Relaxed structures: HfTiS2Se2

Biaxial strain was applied to a sheet of HfTiS2Se2 in its plane. Positive strain is tensile. Only the atoms relaxed in the strained cells.

A sheet of HfTiS2Se2, -1.6% biaxial strain in its plane, relaxed in r2SCAN:
6
Lattice="0 -6.1465 0 3.5569 0 0 0 0 16.1738" pbc="T T F"
Se 1.778 -5.191 6.51
S 0 -1.984 6.673
Hf 1.778 -3.073 8.087
Ti 0 0 8.087
S 0 -4.163 9.501
Se 1.778 -0.956 9.664

A sheet of HfTiS2Se2, -1.6% biaxial strain in its plane, relaxed in PBEsol:
6
Lattice="0 -6.0381 0 3.4745 0 0 0 0 16.1738" pbc="T T F"
Se 1.737 -5.094 6.482
S 0 -1.939 6.645
Hf 1.737 -3.019 8.087
Ti 0 0 8.087
S 0 -4.099 9.529
Se 1.737 -0.944 9.692

A sheet of HfTiS2Se2, -0.8% biaxial strain in its plane, relaxed in r2SCAN:
6
Lattice="0 -6.1965 0 3.5858 0 0 0 0 16.1738" pbc="T T F"
Se 1.793 -5.234 6.521
S 0 -2 6.685
Hf 1.793 -3.098 8.087
Ti 0 0 8.087
S 0 -4.197 9.488
Se 1.793 -0.963 9.653

A sheet of HfTiS2Se2, -0.8% biaxial strain in its plane, relaxed in PBEsol:
6
Lattice="0 -6.0872 0 3.5028 0 0 0 0 16.1738" pbc="T T F"
Se 1.751 -5.137 6.496
S 0 -1.954 6.66
Hf 1.751 -3.044 8.087
Ti 0 0 8.087
S 0 -4.133 9.514
Se 1.751 -0.951 9.678

A sheet of HfTiS2Se2, +0.8% biaxial strain in its plane, relaxed in r2SCAN:
6
Lattice="0 -6.2965 0 3.6436 0 0 0 0 16.1738" pbc="T T F"
Se 1.822 -5.318 6.543
S 0 -2.032 6.712
Hf 1.822 -3.148 8.087
Ti 0 0 8.087
S 0 -4.264 9.462
Se 1.822 -0.978 9.631

A sheet of HfTiS2Se2, +0.8% biaxial strain in its plane, relaxed in PBEsol:
6
Lattice="0 -6.1854 0 3.5593 0 0 0 0 16.1738" pbc="T T F"
Se 1.78 -5.222 6.521
S 0 -1.988 6.687
Hf 1.78 -3.093 8.087
Ti 0 0 8.087
S 0 -4.198 9.487
Se 1.78 -0.963 9.653

A sheet of HfTiS2Se2, +1.6% biaxial strain in its plane, relaxed in r2SCAN:
6
Lattice="0 -6.3464 0 3.6725 0 0 0 0 16.1738" pbc="T T F"
Se 1.836 -5.361 6.554
S 0 -2.049 6.725
Hf 1.836 -3.173 8.087
Ti 0 0 8.087
S 0 -4.298 9.449
Se 1.836 -0.986 9.62

A sheet of HfTiS2Se2, +1.6% biaxial strain in its plane, relaxed in PBEsol:
6
Lattice="0 -6.2345 0 3.5875 0 0 0 0 16.1738" pbc="T T F"
Se 1.794 -5.268 6.536
S 0 -2.006 6.701
Hf 1.794 -3.117 8.087
Ti 0 0 8.087
S 0 -4.228 9.473
Se 1.794 -0.967 9.637
